Relaxed structures: Hf4Ni7Ge6

The amount of Pd in Hf4Ni7Ge6 was varied, by putting it in place of one Ni atom (6-fold site) in cells of 34 and 17 atoms. In each cell the atoms and the lattice relaxed.

Hf4Ni7Ge6 (Im-3m), relaxed in LDA (Quantum ESPRESSO):
{"group": "Im-3m", "cell": {"a": 7.736}, "sites": [["Ge", "12e", 0, 0, 0.3149], ["Hf", "8c", 0.25, 0.25, 0.25], ["Ni", "2a", 0, 0, 0], ["Ni", "12d", 0, 0.25, 0.5]]}

Hf4Ni7Ge6 (Im-3m), relaxed in rev-vdW-DF2 (CP2K):
{"group": "Im-3m", "cell": {"a": 7.901}, "sites": [["Ge", "12e", 0, 0, 0.3142], ["Hf", "8c", 0.25, 0.25, 0.25], ["Ni", "2a", 0, 0, 0], ["Ni", "12d", 0, 0.25, 0.5]]}

Pd substituting for Ni (6-fold site) in Hf4Ni7Ge6 (Im-3m), 7.14% Pd, relaxed in r2SCAN (VASP):
{"group": "Pm-3m", "cell": {"a": 7.868}, "sites": [["Ge", "6e", 0, 0, 0.3251], ["Ge", "6f", 0.1868, 0.5, 0.5], ["Hf", "8g", 0.2496, 0.2496, 0.2496], ["Ni", "1b", 0.5, 0.5, 0.5], ["Ni", "12h", 0, 0.2541, 0.5], ["Pd", "1a", 0, 0, 0]]}

Pd substituting for Ni (6-fold site) in Hf4Ni7Ge6 (Im-3m), 7.14% Pd, relaxed in PBEsol (VASP):
{"group": "Pm-3m", "cell": {"a": 7.835}, "sites": [["Ge", "6e", 0, 0, 0.3238], ["Ge", "6f", 0.1878, 0.5, 0.5], ["Hf", "8g", 0.2495, 0.2495, 0.2495], ["Ni", "1b", 0.5, 0.5, 0.5], ["Ni", "12h", 0, 0.254, 0.5], ["Pd", "1a", 0, 0, 0]]}

Pd substituting for Ni (6-fold site) in Hf4Ni7Ge6 (Im-3m), 7.14% Pd, relaxed in rev-vdW-DF2 (CP2K):
{"group": "Pm-3m", "cell": {"a": 7.929}, "sites": [["Ge", "6e", 0, 0, 0.3232], ["Ge", "6f", 0.1884, 0.5, 0.5], ["Hf", "8g", 0.2494, 0.2494, 0.2494], ["Ni", "1b", 0.5, 0.5, 0.5], ["Ni", "12h", 0, 0.254, 0.5], ["Pd", "1a", 0, 0, 0]]}

Pd substituting for Ni (6-fold site) in Hf4Ni7Ge6 (Im-3m), 14.3% Pd, relaxed in r2SCAN (VASP):
{"group": "Im-3m", "cell": {"a": 7.897}, "sites": [["Ge", "12e", 0, 0, 0.3228], ["Hf", "8c", 0.25, 0.25, 0.25], ["Ni", "12d", 0, 0.25, 0.5], ["Pd", "2a", 0, 0, 0]]}

Pd substituting for Ni (6-fold site) in Hf4Ni7Ge6 (Im-3m), 14.3% Pd, relaxed in PBEsol (VASP):
{"group": "Im-3m", "cell": {"a": 7.864}, "sites": [["Ge", "12e", 0, 0, 0.3216], ["Hf", "8c", 0.25, 0.25, 0.25], ["Ni", "12d", 0, 0.25, 0.5], ["Pd", "2a", 0, 0, 0]]}

Pd substituting for Ni (6-fold site) in Hf4Ni7Ge6 (Im-3m), 14.3% Pd, relaxed in LDA (Quantum ESPRESSO):
{"group": "Im-3m", "cell": {"a": 7.792}, "sites": [["Ge", "12e", 0, 0, 0.3218], ["Hf", "8c", 0.25, 0.25, 0.25], ["Ni", "12d", 0, 0.25, 0.5], ["Pd", "2a", 0, 0, 0]]}

Pd substituting for Ni (6-fold site) in Hf4Ni7Ge6 (Im-3m), 14.3% Pd, relaxed in rev-vdW-DF2 (CP2K):
{"group": "Im-3m", "cell": {"a": 7.961}, "sites": [["Ge", "12e", 0, 0, 0.3212], ["Hf", "8c", 0.25, 0.25, 0.25], ["Ni", "12d", 0, 0.25, 0.5], ["Pd", "2a", 0, 0, 0]]}
